Relaxed structures: K2NaScF6

Films of K2NaScF6 with (100) faces were cut to different thicknesses. Each has the bulk's composition, and bare surfaces. The in-plane lattice was held at the bulk's, and all atoms relaxed.

K2NaScF6 (I4/m), relaxed in HSE06:
{"group": "I4/m", "cell": {"a": 5.983, "c": 8.596}, "sites": [["F", "4e", 0, 0, 0.2656], ["F", "8h", 0.1884, 0.7211, 0.5], ["K", "4d", 0, 0.5, 0.25], ["Na", "2a", 0, 0, 0], ["Sc", "2b", 0, 0, 0.5]]}

K2NaScF6 (I4/m), relaxed in PBEsol:
{"group": "I4/m", "cell": {"a": 5.931, "c": 8.55}, "sites": [["F", "4e", 0, 0, 0.2648], ["F", "8h", 0.185, 0.7164, 0.5], ["K", "4d", 0, 0.5, 0.25], ["Na", "2a", 0, 0, 0], ["Sc", "2b", 0, 0, 0.5]]}

K2NaScF6 (I4/m), relaxed in r2SCAN:
{"group": "I4/m", "cell": {"a": 5.919, "c": 8.525}, "sites": [["F", "4e", 0, 0, 0.2636], ["F", "8h", 0.1917, 0.7195, 0.5], ["K", "4d", 0, 0.5, 0.25], ["Na", "2a", 0, 0, 0], ["Sc", "2b", 0, 0, 0.5]]}

K2NaScF6 (I4/m), relaxed in r2SCAN+D3(BJ):
{"group": "I4/m", "cell": {"a": 5.884, "c": 8.486}, "sites": [["F", "4e", 0, 0, 0.263], ["F", "8h", 0.1917, 0.718, 0.5], ["K", "4d", 0, 0.5, 0.25], ["Na", "2a", 0, 0, 0], ["Sc", "2b", 0, 0, 0.5]]}

The (100) surface of K2NaScF6 (I4/m), 8.9 Å film, relaxed in HSE06:
30
Lattice="8.5958 0 0 0 5.9849 0 0 0 21.4973" pbc="T T F"
F 4.298 5 6.588
F 0 1.425 6.682
K 2.274 0.031 7.524
K 6.322 0.031 7.524
Na 4.298 3.174 7.718
F 1.989 2.935 7.917
F 6.607 2.935 7.917
Sc 0 2.854 7.975
F 0 4.79 8.408
F 4.298 1.195 9.107
F 4.298 4.333 9.624
F 0 1.963 9.695
Na 0 0 10.749
F 2.272 0 10.749
Sc 4.298 0 10.749
F 6.324 0 10.749
K 2.341 2.992 10.749
K 6.254 2.992 10.749
F 0 4.022 11.802
F 4.298 1.652 11.873
F 4.298 4.79 12.39
F 0 1.195 13.09
Sc 0 3.131 13.522
F 1.989 3.05 13.581
F 6.607 3.05 13.581
Na 4.298 2.811 13.779
K 2.274 5.953 13.973
K 6.322 5.953 13.973
F 0 4.56 14.815
F 4.298 0.985 14.909

The (100) surface of K2NaScF6 (I4/m), 8.9 Å film, relaxed in PBEsol:
30
Lattice="8.5499 0 0 0 5.9308 0 0 0 21.4973" pbc="T T F"
F 4.275 5.019 6.64
F 0 1.407 6.734
K 2.26 0.042 7.61
K 6.29 0.042 7.61
Na 4.275 3.152 7.704
Sc 0 2.843 8.013
F 1.986 2.927 7.953
F 6.564 2.927 7.953
F 0 4.778 8.459
F 4.275 1.208 9.124
F 4.275 4.293 9.615
F 0 1.959 9.727
Na 0 0 10.749
F 2.255 0 10.749
Sc 4.275 0 10.749
F 6.294 0 10.749
K 2.342 2.965 10.749
K 6.208 2.965 10.749
F 0 3.972 11.77
F 4.275 1.638 11.882
F 4.275 4.723 12.373
F 0 1.153 13.038
F 1.986 3.003 13.544
F 6.564 3.003 13.544
Sc 0 3.088 13.484
Na 4.275 2.779 13.794
K 2.26 5.889 13.887
K 6.29 5.889 13.887
F 0 4.524 14.763
F 4.275 0.912 14.857

The (100) surface of K2NaScF6 (I4/m), 8.9 Å film, relaxed in r2SCAN:
30
Lattice="8.5227 0 0 0 5.9204 0 0 0 21.4973" pbc="T T F"
F 4.261 5.02 6.642
F 0 1.355 6.792
K 2.249 0.027 7.675
K 6.273 0.027 7.675
Na 4.261 3.143 7.679
F 1.986 2.957 7.934
F 6.536 2.957 7.934
Sc 0 2.845 8.022
F 0 4.762 8.585
F 4.261 1.261 9.157
F 4.261 4.316 9.566
F 0 1.945 9.728
Na 0 0 10.749
F 2.241 0 10.749
Sc 4.261 0 10.749
F 6.282 0 10.749
K 2.339 2.96 10.749
K 6.184 2.96 10.749
F 0 3.976 11.77
F 4.261 1.605 11.932
F 4.261 4.66 12.34
F 0 1.158 12.912
Sc 0 3.075 13.476
F 1.986 2.964 13.563
F 6.536 2.964 13.563
Na 4.261 2.777 13.818
K 2.249 5.894 13.822
K 6.273 5.894 13.822
F 0 4.565 14.705
F 4.261 0.9 14.856

The (100) surface of K2NaScF6 (I4/m), 8.9 Å film, relaxed in r2SCAN+D3(BJ):
30
Lattice="8.4875 0 0 0 5.8838 0 0 0 21.4973" pbc="T T F"
F 4.244 5.01 6.643
F 0 1.341 6.801
K 2.241 0.032 7.703
K 6.247 0.032 7.703
Na 4.244 3.127 7.667
F 1.983 2.951 7.935
F 6.504 2.951 7.935
Sc 0 2.835 8.025
F 0 4.743 8.613
F 4.244 1.272 9.169
F 4.244 4.294 9.552
F 0 1.934 9.728
Na 0 0 10.749
F 2.227 0 10.749
Sc 4.244 0 10.749
F 6.261 0 10.749
K 2.329 2.942 10.749
K 6.158 2.942 10.749
F 0 3.95 11.769
F 4.244 1.59 11.945
F 4.244 4.612 12.328
F 0 1.14 12.884
Sc 0 3.049 13.472
F 1.983 2.933 13.562
F 6.504 2.933 13.562
Na 4.244 2.757 13.83
K 2.241 5.852 13.794
K 6.247 5.852 13.794
F 0 4.543 14.696
F 4.244 0.874 14.855

The (100) surface of K2NaScF6 (I4/m), 11.9 Å film, relaxed in HSE06:
40
Lattice="8.5958 0 0 0 5.9849 0 0 0 24.4626" pbc="T T F"
F 0 1.454 6.619
F 4.298 5.001 6.623
K 2.263 0.063 7.483
K 6.333 0.063 7.483
Na 4.298 3.19 7.783
Sc 0 2.877 7.923
F 1.988 2.958 7.884
F 6.608 2.958 7.884
F 0 4.809 8.407
F 4.298 1.161 9.085
F 0 1.954 9.615
F 4.298 4.277 9.727
Sc 4.298 0.009 10.737
Na 0 5.946 10.677
K 2.232 2.975 10.834
K 6.364 2.975 10.834
F 2.277 5.977 10.759
F 6.319 5.977 10.759
F 4.298 1.664 11.895
F 0 4.094 12.013
F 4.298 4.883 12.45
F 0 1.329 12.567
K 2.066 0.018 13.628
K 6.53 0.018 13.628
Sc 0 2.983 13.726
F 2.021 3 13.704
F 6.575 3 13.704
Na 4.298 3.031 13.786
F 0 4.7 14.736
F 4.298 1.039 14.848
F 0 1.832 15.378
F 4.298 4.169 16.056
Sc 4.298 0.116 16.539
F 2.31 0.035 16.579
F 6.286 0.035 16.579
Na 0 5.787 16.679
K 2.035 2.93 16.98
K 6.561 2.93 16.98
F 4.298 1.539 17.843
F 0 3.976 17.84

The (100) surface of K2NaScF6 (I4/m), 11.9 Å film, relaxed in PBEsol:
40
Lattice="8.5499 0 0 0 5.9308 0 0 0 24.4626" pbc="T T F"
F 0 1.439 6.676
F 4.275 5.015 6.697
K 2.25 0.079 7.583
K 6.3 0.079 7.583
Na 4.275 3.172 7.803
F 1.985 2.946 7.942
F 6.565 2.946 7.942
Sc 0 2.863 7.97
F 0 4.796 8.456
F 4.275 1.175 9.115
F 0 1.944 9.657
F 4.275 4.233 9.758
Na 0 5.875 10.672
F 2.259 0.001 10.768
Sc 4.275 0.019 10.759
F 6.291 0.001 10.768
K 2.225 2.945 10.845
K 6.325 2.945 10.845
F 4.275 1.672 11.911
F 0 4.042 11.99
F 4.275 4.854 12.472
F 0 1.294 12.552
K 2.05 0.02 13.617
K 6.5 0.02 13.617
Sc 0 2.946 13.703
F 2.016 2.965 13.694
F 6.534 2.965 13.694
Na 4.275 3.021 13.79
F 0 4.663 14.705
F 4.275 1.021 14.806
F 0 1.79 15.348
F 4.275 4.101 16.007
F 2.29 0.019 16.52
F 6.26 0.019 16.52
Sc 4.275 0.102 16.492
Na 0 5.724 16.66
K 2.025 2.886 16.879
K 6.525 2.886 16.879
F 4.275 1.526 17.786
F 0 3.882 17.765

The (100) surface of K2NaScF6 (I4/m), 11.9 Å film, relaxed in r2SCAN:
40
Lattice="8.5227 0 0 0 5.9204 0 0 0 24.4626" pbc="T T F"
F 0 1.379 6.739
F 4.261 5.02 6.702
K 2.24 0.063 7.663
K 6.283 0.063 7.663
Na 4.261 3.163 7.772
F 1.985 2.975 7.927
F 6.538 2.975 7.927
Sc 0 2.861 7.979
F 0 4.773 8.579
F 4.261 1.238 9.141
F 0 1.933 9.664
F 4.261 4.269 9.698
Na 0 5.869 10.676
F 2.243 0.01 10.757
Sc 4.261 0.034 10.758
F 6.28 0.01 10.757
K 2.224 2.963 10.838
K 6.299 2.963 10.838
F 4.261 1.665 11.94
F 0 4.072 12.024
F 4.261 4.808 12.439
F 0 1.295 12.522
K 2.038 5.917 13.625
K 6.485 5.917 13.625
Sc 0 2.926 13.704
F 2.019 2.951 13.705
F 6.504 2.951 13.705
Na 4.261 3.012 13.786
F 4.261 1.027 14.799
F 0 4.612 14.764
F 0 1.722 15.321
F 4.261 4.108 15.883
Sc 4.261 0.1 16.484
F 2.276 5.906 16.535
F 6.246 5.906 16.535
Na 0 5.717 16.691
K 2.021 2.898 16.799
K 6.501 2.898 16.799
F 4.261 1.581 17.724
F 0 3.861 17.76

The (100) surface of K2NaScF6 (I4/m), 11.9 Å film, relaxed in r2SCAN+D3(BJ):
40
Lattice="8.4875 0 0 0 5.8838 0 0 0 24.4626" pbc="T T F"
F 4.244 5 6.708
F 0 1.359 6.755
K 2.232 0.062 7.696
K 6.255 0.062 7.696
Na 4.244 3.142 7.771
F 1.982 2.962 7.939
F 6.505 2.962 7.939
Sc 0 2.845 7.989
F 0 4.75 8.606
F 4.244 1.245 9.153
F 0 1.925 9.676
F 4.244 4.246 9.693
Na 0 5.832 10.681
F 2.228 0.011 10.761
Sc 4.244 0.038 10.763
F 6.259 0.011 10.761
K 2.214 2.95 10.843
K 6.274 2.95 10.843
F 4.244 1.661 11.948
F 0 4.053 12.026
F 4.244 4.772 12.436
F 0 1.281 12.514
K 2.03 5.875 13.62
K 6.457 5.875 13.62
Sc 0 2.904 13.7
F 2.016 2.931 13.701
F 6.472 2.931 13.701
Na 4.244 2.994 13.781
F 4.244 1.017 14.787
F 0 4.58 14.769
F 0 1.696 15.31
F 4.244 4.076 15.856
Sc 4.244 0.097 16.473
F 2.261 5.863 16.524
F 6.226 5.863 16.524
Na 0 5.684 16.692
K 2.012 2.88 16.767
K 6.476 2.88 16.767
F 4.244 1.582 17.707
F 0 3.826 17.755
